ScTi (P-3m1)

This crystal was modelled from Ti (P63/mmc) by making a 2 + 2 superlattice of Ti and Sc (0001) planes.

How was it computed?
The DFT code relaxed the cell in PBEsol, with the DFT code's soft PAW datasets, plane waves to 420 eV, Gaussian smearing of 0.1 eV. That geometry also served for the hybrid HSE06.

Computing times, on virtual CPUs of a shared AMD EPYC server
Method | k-points | One run
PBEsol | 15×15×4 | 43 s on 1 CPU
r2SCAN | 15×15×4 | 66 s on 1 CPU
HSE06 | 12×12×3 | 1.9 min on 6 CPUs
PBEsol+DMFT (w2dynamics) | 16×16×6 | not given
One run is the wall time to compute the 4-atom cell from scratch, at fixed geometry with those k-points, plus any analysis of its bands, orbitals and charges, which differs between methods. DMFT's k-points and times are for primitive cells, which can have fewer atoms, and one run covers its bands and all the iterations of its loop.

The plasma energy is the unscreened one, from the bands' slopes on the Fermi surface, which was sampled on a fine grid of its own, and not on the k-mesh. It is not the plasmon's energy, which is shifted by transitions between bands. Among metals that have been measured, Drude fits to optical data mostly come within 10% of such values for simple and noble metals. They are up to about 40% lower for transition metals and their compounds, and lower still for strongly correlated ones. The mean over directions is a root mean square. HSE06 tends to make a metal's bands too wide and its moments too large, so a GGA is often nearer to measurement. The spins were started parallel, and another order may lie lower.

Where are the atoms?
The crystal is trigonal (P-3m1). Its primitive cell in fractional coordinates:
a, b, c = 3.073, 3.073, 9.703 Å; α, β, γ = 90°, 90°, 120°
Sc 0.3333 0.6667 0.1089
Sc 0.6667 0.3333 0.3911
Ti 0.3333 0.6667 0.6382
Ti 0.6667 0.3333 0.8618

What does the calculation predict?
Method | Formation energy (eV/atom) | Spin moment per atom (μB) | Volume per atom (Å³) | Drude plasma energy (mean over directions), in eV
PBEsol | 0.078 | 0.09 | 19.84 | 3.23
HSE06 | n/a | 0.34 | n/a | n/a

It has no band gap in PBEsol, and the states at the Fermi level are mainly Sc d and Ti d. It has none in HSE06 either. With 20×20×6 k-points in place of 15×15×4, PBEsol gives a spin moment per atom of 0.00 μB. Dynamical mean-field theory (PBEsol+DMFT in w2dynamics; U = 3.7 eV and J = 0.57 eV on Ti d) describes the paramagnet at 600 K. Such results depend on U and J. The paramagnet is a Fermi liquid. It has a mass enhancement of 1.1 and no large unscreened d moment.

What is known of its stability?
At 0 K, PBEsol finds no imaginary vibration at the zone centre. In PBEsol it is unstable against its elements.